Relaxed structures from a DFT study of As on Al's site in AlN (P63mc)

They can include metastable forms and reference structures, such as a clean host or a free molecule. Learned potentials proposed many of the starting structures, and made any amorphous part.

A periodic cell (Al77AsN78, charge -4), relaxed in r2SCAN:
156
Lattice="10.8748 2.6908 4.9791 6.2141 5.3816 -9.9581 -1.5535 8.0724 9.9581" pbc="T T T"
Al 7.779 6.276 -7.504
N 6.141 7.213 -7.259
N 7.855 6.236 -5.516
N 10.929 6.26 -5.531
Al 6.2 7.185 -5.252
Al 4.632 4.451 -4.956
Al 9.352 7.17 -4.995
Al 12.482 7.187 -4.992
N 6.202 7.182 -3.177
N 4.662 4.458 -3.066
N 7.762 4.462 -3.086
N 9.34 7.188 -3.087
N 12.442 7.18 -3.085
N 15.546 7.166 -3.06
N 7.78 9.891 -3.052
N 10.863 9.885 -3.07
N 13.971 9.862 -3.089
Al 7.744 6.291 -2.588
Al 3.098 3.564 -2.494
Al 6.209 3.571 -2.493
Al 4.673 6.279 -2.55
Al 10.884 6.28 -2.52
Al 13.997 6.269 -2.524
Al 6.213 8.954 -2.544
Al 9.318 8.977 -2.49
Al 12.421 8.978 -2.504
Al 15.494 8.948 -2.413
N 7.759 6.284 -0.676
N 3.12 3.579 -0.602
N 6.218 3.574 -0.602
N 4.684 6.268 -0.624
N 10.879 6.273 -0.629
N 13.974 6.255 -0.639
N 6.221 8.959 -0.616
N 9.326 8.963 -0.603
N 12.397 8.975 -0.608
N 4.68 11.656 -0.601
N 10.873 11.658 -0.568
N 13.973 11.655 -0.58
N 15.41 8.898 -0.49
N 7.778 11.625 -0.545
Al 7.757 4.503 -0.056
Al 9.308 7.164 -0.061
Al 4.657 4.473 -0.014
Al 10.869 4.484 -0.028
Al 3.142 7.165 -0.013
Al 6.223 7.17 -0.034
Al 12.44 7.172 -0.042
Al 4.681 9.881 -0.017
Al 7.772 9.851 0.005
Al 10.861 9.856 0.015
Al 13.939 9.856 0.04
Al 9.304 12.568 0.025
Al 12.425 12.56 0.02
Al 3.037 1.791 0.075
Al 6.184 12.625 0.072
As 0.498 1.509 0.411
N 7.741 4.52 1.808
N 9.283 7.162 1.803
N 12.467 7.163 1.822
N 1.563 4.48 1.922
N 4.673 4.49 1.893
N 10.87 4.481 1.85
N 3.13 7.171 1.889
N 6.21 7.179 1.877
N 7.796 9.823 1.906
N 10.881 9.838 1.917
N 4.671 9.86 1.891
N 13.951 9.864 1.93
N 9.353 12.538 1.933
N 12.437 12.559 1.917
N 15.514 12.561 1.92
N 3.233 1.796 1.998
N 6.272 12.456 1.993
Al 9.286 3.582 2.448
Al 10.868 6.3 2.44
Al 3.122 3.579 2.508
Al 6.247 3.596 2.51
Al 1.576 6.268 2.466
Al 4.673 6.273 2.485
Al 7.772 6.272 2.459
Al 9.341 8.907 2.515
Al 12.42 8.91 2.537
Al 3.128 8.958 2.471
Al 6.224 8.967 2.483
Al 7.808 11.612 2.52
Al 10.898 11.636 2.505
Al 4.679 11.658 2.505
Al 13.981 11.653 2.511
Al 9.392 14.341 2.53
Al 12.488 14.376 2.539
N 10.845 6.761 4.143
N 8.876 3.369 4.152
N 3.082 3.604 4.413
N 6.117 3.605 4.404
N 1.579 6.302 4.364
N 4.648 6.294 4.392
N 7.743 6.286 4.366
N 3.117 8.964 4.362
N 6.197 8.97 4.39
N 9.263 9.019 4.407
N 12.484 8.985 4.424
N 4.65 11.648 4.41
N 7.787 11.648 4.419
N 10.888 11.622 4.402
N 14.007 11.653 4.403
N 12.448 14.28 4.428
N -0.007 3.729 4.486
Al 7.741 4.469 4.948
Al 9.324 7.181 4.945
Al 1.56 9.863 4.926
Al 1.554 4.525 5.014
Al 4.621 4.501 4.991
Al 12.388 7.096 4.981
Al 3.102 7.192 4.992
Al 6.212 7.172 4.978
Al 10.883 9.811 4.963
Al 4.648 9.861 4.987
Al 7.745 9.874 4.989
Al 9.343 12.54 4.981
Al 12.441 12.522 4.984
Al 6.225 12.552 4.966
Al 14.031 15.319 4.981
N -0.002 7.126 6.786
N 1.588 9.882 6.784
N 3.098 7.186 6.898
N 6.212 7.167 6.883
N 9.314 7.168 6.862
N 4.651 9.846 6.882
N 10.877 9.848 6.872
N 7.749 9.859 6.882
N 9.328 12.545 6.878
N 12.435 12.528 6.883
Al 0.023 8.95 7.333
Al 9.312 8.954 7.436
Al 1.529 6.303 7.52
Al 4.65 6.287 7.491
Al 7.781 6.261 7.469
Al 10.872 6.318 7.543
Al 3.073 8.981 7.518
Al 6.201 8.959 7.474
Al 10.878 11.64 7.452
Al 7.762 11.657 7.45
N 0.38 8.754 9.063
N 9.304 8.973 9.32
N 10.871 11.646 9.343
N 7.763 11.662 9.337
N 3.149 8.981 9.413
N 6.218 8.961 9.361
Al 10.871 9.837 9.905
Al 7.771 9.865 9.926
Al 9.299 7.204 9.988
Al 4.678 9.866 9.988
N 7.801 9.84 11.787
N 4.723 9.868 11.886
Al 9.334 8.983 12.446

A periodic cell (Al31AsN32, charge -3, atomic moments summing to 0.6 μB), relaxed in r2SCAN:
64
Lattice="7.7677 2.6908 -4.9791 -1.5535 8.0724 -4.9791 7.7677 2.6908 4.9791" pbc="T T T"
N 7.777 9.847 -8.045
N 4.665 9.858 -8.041
Al 3.11 8.983 -7.429
Al 6.223 8.962 -7.427
N 7.803 6.989 -5.748
N 4.6 6.329 -5.553
N 9.415 9.056 -5.552
N 10.891 11.627 -5.56
N 3.117 8.989 -5.543
N 6.153 9.078 -5.546
As 7.318 4.949 -5.355
Al 4.642 4.502 -4.966
Al 0.006 7.184 -4.978
Al 3.064 7.205 -4.963
Al 6.184 7.247 -4.956
Al 9.363 7.279 -4.957
Al 7.792 9.837 -4.973
Al 12.417 12.518 -4.951
Al 4.628 9.913 -4.937
Al 10.911 9.896 -4.946
N 1.576 4.476 -3.091
N 4.648 4.497 -3.064
N 10.884 4.491 -3.073
N 3.097 7.184 -3.07
N 6.193 7.207 -3.054
N 9.324 7.179 -3.07
N 12.402 7.21 -3.071
N 7.775 9.829 -3.088
N 4.664 9.878 -3.065
N 13.94 9.877 -3.095
N 10.869 9.881 -3.05
Al 3.098 3.592 -2.477
Al 1.551 6.25 -2.453
Al 4.657 6.287 -2.484
Al 7.754 6.266 -2.485
Al 10.877 6.279 -2.465
Al 3.123 8.986 -2.468
Al 6.21 8.996 -2.474
Al 9.317 8.972 -2.457
Al 12.429 8.982 -2.457
Al 6.197 3.579 -2.444
Al 9.36 3.56 -2.432
N 7.787 4.444 -2.443
N 1.76 0.762 -0.704
N 13.659 6.051 -0.674
N 3.085 3.605 -0.573
N 6.101 3.574 -0.551
N 4.666 6.288 -0.585
N 10.829 6.281 -0.582
N 7.754 6.375 -0.572
N 9.327 8.943 -0.572
N 6.213 8.978 -0.577
N 9.451 3.528 -0.547
Al 7.787 4.47 -0.291
Al 3.077 1.789 -0.006
Al 4.636 4.502 0.027
Al 10.92 4.488 0.014
Al 6.214 7.19 0.013
Al 9.306 7.17 0.021
N 7.817 4.453 1.664
N 10.915 4.508 1.898
Al 9.32 3.592 2.441
Al 6.266 3.661 2.494
Al 7.738 6.226 2.495

A periodic cell (Al31AsN32, charge -1, atomic moments summing to 0.6 μB), relaxed in r2SCAN:
64
Lattice="7.7677 2.6908 -4.9791 -1.5535 8.0724 -4.9791 7.7677 2.6908 4.9791" pbc="T T T"
N 4.676 9.877 -8.06
N 7.795 9.861 -8.057
Al 3.129 8.965 -7.457
Al 6.23 8.98 -7.463
N 7.77 6.486 -5.688
N 4.681 6.267 -5.559
N 3.154 8.94 -5.565
N 6.223 8.994 -5.569
N 9.362 8.962 -5.565
N 10.901 11.628 -5.564
As 7.773 4.474 -5.207
Al 3.128 7.162 -4.971
Al 6.218 7.204 -4.978
Al 9.333 7.184 -4.978
Al 4.671 9.845 -4.956
Al 7.801 9.83 -4.959
Al 10.89 9.857 -4.971
Al 12.426 12.542 -4.977
N 1.596 4.487 -3.078
N 4.684 4.472 -3.079
N 10.892 4.463 -3.077
N 3.129 7.162 -3.074
N 6.237 7.161 -3.077
N 9.32 7.157 -3.082
N 12.403 7.186 -3.079
N 4.679 9.828 -3.078
N 7.782 9.82 -3.078
N 10.883 9.862 -3.071
N 13.958 9.883 -3.079
Al 3.125 3.579 -2.48
Al 1.578 6.265 -2.477
Al 4.686 6.263 -2.49
Al 10.873 6.259 -2.486
Al 3.13 8.954 -2.478
Al 6.231 8.957 -2.479
Al 9.336 8.952 -2.479
Al 12.435 8.965 -2.48
Al 6.211 3.572 -2.398
Al 9.361 3.564 -2.399
N 7.788 4.473 -2.352
Al 7.781 6.289 -2.4
N 1.77 0.768 -0.707
N 13.804 6.173 -0.711
N 3.097 3.568 -0.583
N 4.673 6.272 -0.592
N 10.858 6.256 -0.592
N 9.37 8.942 -0.587
N 6.224 8.987 -0.582
N 6.119 3.532 -0.5
N 9.439 3.519 -0.501
N 7.77 6.388 -0.502
Al 7.781 4.477 -0.263
Al 3.159 1.77 -0.001
Al 4.634 4.483 0.02
Al 10.922 4.472 0.021
Al 6.205 7.198 0.021
Al 9.346 7.176 0.023
Al 12.402 7.16 -0.001
Al 7.815 9.829 0
N 7.781 4.477 1.767
N 10.922 4.494 1.901
Al 6.228 3.584 2.388
Al 9.336 3.579 2.396
Al 7.776 6.269 2.392

A periodic cell (Al31AsN32, charge +2), relaxed in HSE06:
64
Lattice="7.7677 2.6908 -4.9791 -1.5535 8.0724 -4.9791 7.7677 2.6908 4.9791" pbc="T T T"
N 4.661 9.868 -8.05
N 7.761 9.87 -8.054
Al 6.214 8.963 -7.457
N 4.658 6.28 -5.562
N 3.092 8.97 -5.563
N 6.218 8.954 -5.559
N 9.309 8.959 -5.563
N 10.876 11.675 -5.562
N 7.768 6.198 -5.544
Al 4.625 4.517 -4.953
As 7.77 4.485 -4.967
Al 3.098 7.18 -4.967
Al 6.168 7.189 -4.954
Al 9.363 7.196 -4.953
Al 4.659 9.859 -4.975
Al 7.764 9.861 -4.969
Al 10.869 9.868 -4.974
Al 12.431 12.509 -4.954
N 1.548 4.483 -3.07
N 4.662 4.486 -3.072
N 7.765 4.484 -3.15
N 10.868 4.487 -3.074
N 3.103 7.177 -3.069
N 6.213 7.173 -3.072
N 9.32 7.173 -3.071
N 12.432 7.173 -3.066
N 4.659 9.871 -3.069
N 7.764 9.871 -3.065
N 10.873 9.867 -3.076
N 13.984 9.864 -3.067
Al 3.102 3.588 -2.484
Al 6.17 3.562 -2.465
Al 9.364 3.563 -2.466
Al 1.556 6.276 -2.484
Al 4.652 6.283 -2.472
Al 7.767 6.328 -2.467
Al 10.88 6.281 -2.477
Al 3.11 8.967 -2.483
Al 6.211 8.973 -2.484
Al 9.324 8.978 -2.486
Al 12.422 8.972 -2.488
Al 10.868 11.652 -2.485
N 1.485 0.934 -0.566
N 3.108 3.59 -0.583
N 6.222 3.588 -0.587
N 9.315 3.59 -0.587
N 4.657 6.28 -0.579
N 7.771 6.269 -0.589
N 10.89 6.281 -0.579
N 14.053 6.319 -0.562
N 6.212 8.967 -0.583
N 9.313 8.979 -0.584
Al 3.142 1.825 0.024
Al 4.663 4.495 0.007
Al 7.769 4.484 0.002
Al 10.876 4.489 0.01
Al 6.207 7.167 0.007
Al 9.326 7.178 0.004
Al 7.759 9.818 0.023
N 7.766 4.485 1.903
N 10.868 4.485 1.915
Al 6.216 3.588 2.438
Al 9.318 3.588 2.437
Al 7.767 6.276 2.436

A periodic cell (Al31AsN32, charge +1, net moment 1 μB), relaxed in HSE06:
64
Lattice="7.7677 2.6908 -4.9791 -1.5535 8.0724 -4.9791 7.7677 2.6908 4.9791" pbc="T T T"
N 4.66 9.87 -8.041
N 7.767 9.868 -8.04
Al 3.107 8.964 -7.451
Al 6.213 8.971 -7.449
N 7.769 6.363 -5.571
N 3.121 8.967 -5.553
N 6.212 8.983 -5.553
N 9.324 8.98 -5.554
N 10.866 11.651 -5.553
N 4.665 6.275 -5.549
Al 4.611 4.495 -4.95
As 7.766 4.486 -4.986
Al 0.014 7.128 -4.951
Al 3.106 7.175 -4.963
Al 6.18 7.212 -4.95
Al 9.352 7.212 -4.951
Al 4.664 9.868 -4.961
Al 7.768 9.863 -4.961
Al 10.873 9.866 -4.959
Al 12.412 12.511 -4.952
N 1.556 4.488 -3.064
N 4.66 4.485 -3.059
N 10.872 4.483 -3.06
N 3.106 7.176 -3.066
N 6.213 7.175 -3.059
N 9.317 7.173 -3.061
N 12.418 7.179 -3.065
N 4.659 9.861 -3.065
N 7.767 9.859 -3.063
N 10.874 9.866 -3.06
N 13.973 9.873 -3.065
N 7.767 4.484 -3.039
Al 3.102 3.586 -2.472
Al 1.559 6.279 -2.472
Al 4.655 6.281 -2.469
Al 10.873 6.278 -2.469
Al 3.109 8.963 -2.472
Al 6.213 8.973 -2.472
Al 9.325 8.971 -2.472
Al 12.425 8.97 -2.474
Al 6.183 3.571 -2.449
Al 9.35 3.57 -2.447
Al 7.766 6.312 -2.449
N 1.623 0.856 -0.591
N 3.103 3.586 -0.57
N 6.212 3.593 -0.561
N 9.317 3.589 -0.56
N 13.909 6.235 -0.592
N 4.657 6.28 -0.573
N 7.762 6.276 -0.561
N 10.861 6.272 -0.573
N 6.213 8.972 -0.57
N 9.329 8.957 -0.574
Al 3.154 1.805 0.028
Al 4.655 4.495 0.017
Al 7.765 4.485 0.024
Al 10.877 4.485 0.018
Al 6.202 7.174 0.017
Al 9.321 7.171 0.018
N 7.765 4.486 1.941
N 10.88 4.488 1.916
Al 6.195 3.579 2.464
Al 9.337 3.578 2.463
Al 7.765 6.298 2.464

A periodic cell (Al31AsN32), relaxed in HSE06:
64
Lattice="7.7677 2.6908 -4.9791 -1.5535 8.0724 -4.9791 7.7677 2.6908 4.9791" pbc="T T T"
N 4.663 9.898 -8.054
N 7.769 9.89 -8.057
Al 3.113 8.972 -7.459
Al 6.214 8.991 -7.459
N 7.76 6.253 -5.689
N 4.66 6.278 -5.552
N 3.092 8.948 -5.56
N 9.325 8.941 -5.557
N 6.218 8.96 -5.558
N 10.9 11.67 -5.557
Al 4.665 4.489 -4.983
As 7.766 4.485 -4.972
Al 3.108 7.174 -4.958
Al 6.212 7.168 -4.983
Al 9.311 7.159 -4.979
Al 10.871 9.868 -4.975
Al 12.437 12.573 -4.979
Al 4.642 9.825 -4.943
Al 7.783 9.828 -4.938
N 1.581 4.504 -3.063
N 4.687 4.477 -3.079
N 10.854 4.471 -3.079
N 3.112 7.172 -3.06
N 6.233 7.156 -3.079
N 9.294 7.157 -3.075
N 12.387 7.191 -3.058
N 4.657 9.831 -3.063
N 7.764 9.833 -3.056
N 10.865 9.871 -3.075
N 13.947 9.893 -3.058
Al 3.118 3.595 -2.476
Al 1.554 6.283 -2.476
Al 4.674 6.27 -2.483
Al 10.855 6.267 -2.48
Al 3.102 8.965 -2.476
Al 6.212 8.955 -2.476
Al 9.321 8.962 -2.48
Al 12.414 8.977 -2.474
Al 9.346 3.573 -2.351
Al 6.191 3.577 -2.35
N 7.769 4.484 -2.255
Al 7.764 6.303 -2.349
N 1.531 0.909 -0.706
N 14 6.297 -0.71
N 3.081 3.579 -0.578
N 4.659 6.279 -0.583
N 10.883 6.279 -0.579
N 6.207 8.995 -0.577
N 9.331 8.993 -0.581
N 6.098 3.521 -0.459
N 9.436 3.521 -0.459
N 7.767 6.411 -0.459
Al 7.766 4.485 -0.235
Al 3.104 1.792 -0.005
Al 4.614 4.49 0.038
Al 10.915 4.49 0.041
Al 6.185 7.212 0.038
Al 9.346 7.211 0.036
Al 7.767 9.868 -0.005
N 7.763 4.487 1.786
N 10.901 4.503 1.922
Al 6.221 3.595 2.346
Al 7.764 6.268 2.347
Al 9.306 3.596 2.352

A periodic cell (Al31AsN32, charge -1, net moment 1 μB), relaxed in HSE06:
64
Lattice="7.7677 2.6908 -4.9791 -1.5535 8.0724 -4.9791 7.7677 2.6908 4.9791" pbc="T T T"
N 4.649 9.878 -8.053
N 7.76 9.892 -8.063
Al 3.098 8.972 -7.456
Al 6.202 8.987 -7.467
N 7.764 6.353 -5.724
N 4.646 6.274 -5.556
N 9.328 8.939 -5.559
N 3.098 8.952 -5.558
N 6.21 8.962 -5.569
N 10.879 11.622 -5.55
Al 9.313 7.147 -4.965
Al 3.098 7.175 -4.964
Al 6.207 7.161 -5.002
Al 4.642 9.831 -4.951
Al 7.779 9.818 -4.954
Al 10.864 9.849 -4.97
Al 12.407 12.584 -4.989
As 8.054 4.649 -4.842
N 1.564 4.502 -3.078
N 4.663 4.479 -3.081
N 10.878 4.468 -3.056
N 6.23 7.146 -3.091
N 3.104 7.168 -3.067
N 9.3 7.175 -3.056
N 12.377 7.197 -3.081
N 4.662 9.819 -3.081
N 7.757 9.825 -3.076
N 10.856 9.869 -3.069
N 13.931 9.892 -3.077
Al 3.103 3.595 -2.488
Al 1.547 6.277 -2.476
Al 4.664 6.264 -2.494
Al 10.859 6.27 -2.469
Al 6.207 8.95 -2.484
Al 3.116 8.962 -2.461
Al 9.313 8.969 -2.473
Al 12.406 8.969 -2.476
Al 6.17 3.566 -2.387
Al 9.348 3.579 -2.361
Al 7.768 6.3 -2.363
N 7.748 4.471 -2.303
N 1.626 0.867 -0.743
N 13.806 6.188 -0.714
N 3.09 3.585 -0.595
N 4.654 6.274 -0.594
N 10.829 6.277 -0.577
N 6.198 8.99 -0.586
N 9.317 8.988 -0.578
N 6.094 3.519 -0.491
N 9.413 3.52 -0.471
N 7.744 6.392 -0.474
Al 7.744 4.472 -0.227
Al 3.102 1.8 0.01
Al 4.618 4.485 0.026
Al 10.91 4.486 0.021
Al 6.17 7.213 0.024
Al 9.32 7.206 0.026
Al 12.423 7.151 -0.015
Al 7.754 9.876 -0.018
N 7.74 4.475 1.8
N 10.892 4.504 1.901
Al 9.3 3.587 2.35
Al 7.745 6.267 2.35
Al 6.193 3.578 2.433

A periodic cell (Al31AsN32, charge -2), relaxed in HSE06:
64
Lattice="7.7677 2.6908 -4.9791 -1.5535 8.0724 -4.9791 7.7677 2.6908 4.9791" pbc="T T T"
N 4.656 9.886 -8.052
N 7.773 9.898 -8.051
Al 6.208 8.995 -7.465
Al 3.1 8.986 -7.445
N 7.749 6.402 -5.731
N 4.639 6.279 -5.553
N 6.214 8.967 -5.573
N 9.337 8.911 -5.542
N 3.093 8.969 -5.55
N 10.876 11.578 -5.533
Al 3.096 7.192 -4.956
Al 6.21 7.158 -5.003
Al 4.644 9.835 -4.964
Al 7.793 9.806 -4.953
Al 10.862 9.826 -4.956
Al 12.394 12.585 -4.997
Al 9.315 7.08 -4.936
As 8.176 4.713 -4.763
N 1.564 4.503 -3.073
N 4.675 4.486 -3.088
N 6.246 7.149 -3.087
N 3.112 7.169 -3.058
N 12.377 7.219 -3.106
N 4.685 9.804 -3.105
N 7.769 9.825 -3.078
N 10.864 9.881 -3.055
N 13.931 9.903 -3.08
N 10.92 4.476 -3.019
N 9.325 7.202 -3.021
Al 3.114 3.6 -2.494
Al 1.557 6.271 -2.456
Al 4.676 6.269 -2.498
Al 6.22 8.956 -2.486
Al 9.324 8.982 -2.456
Al 12.411 8.975 -2.472
Al 6.199 3.584 -2.415
Al 9.377 3.592 -2.353
Al 7.795 6.312 -2.358
Al 10.884 6.279 -2.444
Al 3.146 8.969 -2.44
N 7.779 4.484 -2.293
N 1.676 0.833 -0.752
N 13.62 6.082 -0.798
N 3.126 3.603 -0.616
N 4.663 6.28 -0.6
N 10.791 6.284 -0.558
N 6.2 8.993 -0.587
N 9.318 8.994 -0.563
N 6.113 3.526 -0.507
N 9.423 3.512 -0.464
N 7.737 6.397 -0.469
Al 7.757 4.474 -0.22
Al 3.061 1.831 0.037
Al 4.635 4.491 0.01
Al 10.924 4.486 0.017
Al 12.414 7.142 -0.025
Al 6.168 7.22 0.025
Al 9.306 7.215 0.037
Al 7.753 9.888 -0.012
N 7.74 4.475 1.804
N 10.896 4.509 1.896
Al 6.177 3.566 2.431
Al 9.302 3.589 2.366
Al 7.742 6.266 2.371

A periodic cell (Al31AsN32, charge -3, net moment 1 μB), relaxed in HSE06:
64
Lattice="7.7677 2.6908 -4.9791 -1.5535 8.0724 -4.9791 7.7677 2.6908 4.9791" pbc="T T T"
N 7.8 9.84 -8.014
N 4.653 9.883 -8.034
Al 3.093 8.985 -7.441
Al 6.213 8.985 -7.45
N 7.713 6.546 -5.728
N 6.183 9.008 -5.567
N 4.628 6.294 -5.547
N 9.366 8.931 -5.531
N 3.108 8.971 -5.544
N 10.914 11.596 -5.519
Al 9.268 7.08 -4.956
Al -0.012 7.195 -4.966
Al 3.083 7.194 -4.956
Al 6.206 7.188 -4.996
Al 7.792 9.815 -4.996
Al 4.636 9.854 -4.954
Al 12.439 12.639 -4.977
Al 10.873 9.845 -4.945
As 8.269 4.303 -4.62
N 1.576 4.489 -3.071
N 4.661 4.488 -3.081
N 3.111 7.175 -3.055
N 6.217 7.174 -3.076
N 12.369 7.236 -3.109
N 4.692 9.826 -3.097
N 7.77 9.813 -3.124
N 13.915 9.9 -3.089
N 10.969 4.488 -2.994
N 9.314 7.18 -3.039
N 10.855 9.879 -3.045
Al 3.104 3.582 -2.491
Al 4.669 6.274 -2.495
Al 6.224 8.975 -2.491
Al 9.311 8.972 -2.461
Al 12.408 8.985 -2.464
Al 6.18 3.581 -2.403
Al 9.349 3.609 -2.443
Al 1.57 6.25 -2.436
Al 7.765 6.332 -2.377
Al 10.887 6.283 -2.446
Al 3.168 8.976 -2.421
N 7.723 4.524 -2.286
N 1.826 0.734 -0.853
N 13.588 6.11 -0.81
N 3.096 3.583 -0.603
N 4.657 6.28 -0.6
N 10.785 6.292 -0.566
N 6.206 8.996 -0.594
N 9.324 8.966 -0.564
N 6.093 3.541 -0.497
N 9.415 3.531 -0.51
N 7.731 6.413 -0.48
Al 7.748 4.494 -0.231
Al 3.058 1.804 0.05
Al 4.607 4.495 0.012
Al 10.932 4.489 -0.021
Al 6.166 7.225 0.024
Al 9.3 7.206 0.045
Al 12.393 7.161 -0.023
N 7.747 4.488 1.802
N 10.913 4.513 1.854
Al 9.321 3.583 2.324
Al 6.178 3.591 2.428
Al 7.739 6.28 2.437

A periodic cell (Al31AsN32, charge -4), relaxed in HSE06:
64
Lattice="7.7677 2.6908 -4.9791 -1.5535 8.0724 -4.9791 7.7677 2.6908 4.9791" pbc="T T T"
N 7.814 9.756 -7.971
N 4.647 9.864 -8.031
Al 6.215 8.949 -7.438
Al 3.077 8.978 -7.444
N 7.706 6.722 -5.819
N 4.619 6.291 -5.557
N 6.139 9.028 -5.565
N 9.397 8.94 -5.524
N 3.084 8.966 -5.547
N 10.93 11.593 -5.523
Al 9.245 7.086 -4.976
Al 3.064 7.188 -4.964
Al 6.201 7.202 -5.016
Al 7.787 9.8 -5.04
Al 4.604 9.858 -4.957
Al 12.459 12.651 -4.976
Al -0.052 7.258 -4.93
Al 10.884 9.85 -4.944
As 8.248 4.198 -4.549
N 7.762 9.799 -3.167
N 1.597 4.465 -3.105
N 4.654 4.478 -3.093
N 3.104 7.166 -3.062
N 6.208 7.168 -3.094
N 9.306 7.172 -3.052
N 12.354 7.235 -3.126
N 4.691 9.821 -3.105
N 13.884 9.885 -3.126
N 10.984 4.484 -2.992
N 10.845 9.872 -3.045
Al 3.099 3.558 -2.506
Al 9.33 3.572 -2.514
Al 4.663 6.267 -2.512
Al 10.883 6.271 -2.459
Al 6.228 8.974 -2.505
Al 9.29 8.974 -2.465
Al 12.397 8.977 -2.475
Al 6.169 3.565 -2.411
Al 1.574 6.205 -2.422
Al 7.755 6.312 -2.411
Al 3.172 8.972 -2.422
N 7.698 4.514 -2.263
N 1.828 0.727 -0.933
N 13.555 6.092 -0.842
N 3.072 3.568 -0.613
N 4.652 6.272 -0.62
N 10.777 6.297 -0.586
N 6.205 8.992 -0.612
N 9.301 8.973 -0.568
N 6.067 3.54 -0.504
N 9.415 3.522 -0.536
N 7.726 6.413 -0.504
Al 7.743 4.488 -0.26
Al 10.932 4.483 -0.061
Al 3.001 1.781 0.048
Al 4.582 4.488 -0.002
Al 6.162 7.223 -0.003
Al 9.291 7.211 0.022
Al 12.388 7.157 -0.036
N 7.734 4.493 1.776
N 10.92 4.507 1.812
Al 9.315 3.58 2.273
Al 6.17 3.59 2.408
Al 7.734 6.298 2.409

A periodic cell (Al31AsN32, charge +2), relaxed in DD-RSH-CAM:
64
Lattice="7.7677 2.6908 -4.9791 -1.5535 8.0724 -4.9791 7.7677 2.6908 4.9791" pbc="T T T"
N 4.66 9.867 -8.05
N 7.761 9.869 -8.053
Al 6.214 8.962 -7.456
N 4.657 6.28 -5.56
N 3.091 8.971 -5.562
N 6.218 8.953 -5.559
N 9.31 8.958 -5.562
N 10.877 11.674 -5.561
N 7.768 6.194 -5.542
Al 4.625 4.518 -4.953
As 7.77 4.486 -4.968
Al 3.097 7.181 -4.966
Al 6.168 7.188 -4.953
Al 9.364 7.195 -4.952
Al 4.659 9.86 -4.975
Al 7.764 9.86 -4.97
Al 10.87 9.868 -4.973
Al 12.432 12.51 -4.953
N 7.765 4.484 -3.156
N 1.547 4.482 -3.07
N 4.662 4.486 -3.072
N 10.869 4.487 -3.073
N 3.103 7.177 -3.068
N 6.213 7.174 -3.072
N 9.321 7.174 -3.07
N 12.434 7.173 -3.066
N 4.659 9.873 -3.069
N 7.764 9.872 -3.066
N 10.873 9.867 -3.075
N 13.985 9.863 -3.067
Al 3.101 3.587 -2.484
Al 6.169 3.562 -2.467
Al 9.364 3.562 -2.468
Al 1.556 6.275 -2.483
Al 4.652 6.283 -2.472
Al 7.767 6.329 -2.469
Al 10.881 6.281 -2.476
Al 3.111 8.967 -2.482
Al 6.211 8.974 -2.484
Al 9.324 8.979 -2.485
Al 12.423 8.972 -2.487
Al 10.867 11.652 -2.484
N 1.481 0.937 -0.564
N 3.108 3.59 -0.582
N 6.222 3.588 -0.59
N 9.317 3.589 -0.589
N 4.657 6.28 -0.579
N 7.771 6.27 -0.592
N 10.89 6.282 -0.579
N 14.057 6.321 -0.56
N 6.212 8.966 -0.582
N 9.312 8.98 -0.583
Al 3.141 1.826 0.025
Al 4.664 4.495 0.007
Al 7.769 4.483 -0.001
Al 10.877 4.489 0.009
Al 6.207 7.167 0.007
Al 9.325 7.178 0.004
Al 7.757 9.818 0.024
N 7.766 4.485 1.899
N 10.866 4.484 1.914
Al 6.218 3.59 2.438
Al 9.317 3.589 2.437
Al 7.767 6.274 2.436

A periodic cell (Al31AsN32, charge +1, net moment 1 μB), relaxed in DD-RSH-CAM:
64
Lattice="7.7677 2.6908 -4.9791 -1.5535 8.0724 -4.9791 7.7677 2.6908 4.9791" pbc="T T T"
N 4.66 9.87 -8.041
N 7.767 9.868 -8.04
Al 3.106 8.964 -7.45
Al 6.213 8.971 -7.448
N 7.769 6.363 -5.569
N 3.122 8.968 -5.552
N 6.211 8.984 -5.552
N 9.325 8.981 -5.553
N 10.865 11.65 -5.553
N 4.665 6.275 -5.548
Al 4.61 4.495 -4.95
As 7.765 4.486 -4.989
Al 0.014 7.127 -4.951
Al 3.106 7.175 -4.962
Al 6.18 7.213 -4.95
Al 9.353 7.213 -4.951
Al 4.664 9.869 -4.961
Al 7.768 9.863 -4.961
Al 10.873 9.866 -4.959
Al 12.411 12.51 -4.951
N 1.556 4.487 -3.064
N 4.66 4.485 -3.059
N 10.872 4.483 -3.061
N 3.106 7.176 -3.065
N 6.213 7.175 -3.059
N 9.317 7.174 -3.061
N 12.419 7.178 -3.065
N 4.659 9.862 -3.065
N 7.767 9.86 -3.063
N 10.874 9.866 -3.059
N 13.974 9.872 -3.065
N 7.767 4.484 -3.048
Al 3.102 3.586 -2.471
Al 6.183 3.571 -2.45
Al 1.559 6.278 -2.471
Al 4.655 6.281 -2.468
Al 10.873 6.278 -2.469
Al 3.11 8.963 -2.471
Al 6.213 8.973 -2.471
Al 9.325 8.972 -2.471
Al 12.425 8.97 -2.473
Al 9.35 3.57 -2.448
Al 7.766 6.312 -2.45
N 1.622 0.857 -0.589
N 3.104 3.586 -0.569
N 6.212 3.593 -0.563
N 9.317 3.589 -0.561
N 13.909 6.235 -0.59
N 4.657 6.28 -0.573
N 7.762 6.276 -0.563
N 10.86 6.272 -0.573
N 6.213 8.972 -0.569
N 9.329 8.956 -0.573
Al 3.155 1.804 0.028
Al 4.655 4.494 0.018
Al 7.765 4.485 0.022
Al 10.877 4.485 0.018
Al 6.203 7.174 0.017
Al 9.32 7.17 0.019
N 7.765 4.486 1.939
N 10.879 4.488 1.916
Al 6.195 3.579 2.465
Al 9.336 3.578 2.464
Al 7.765 6.298 2.465
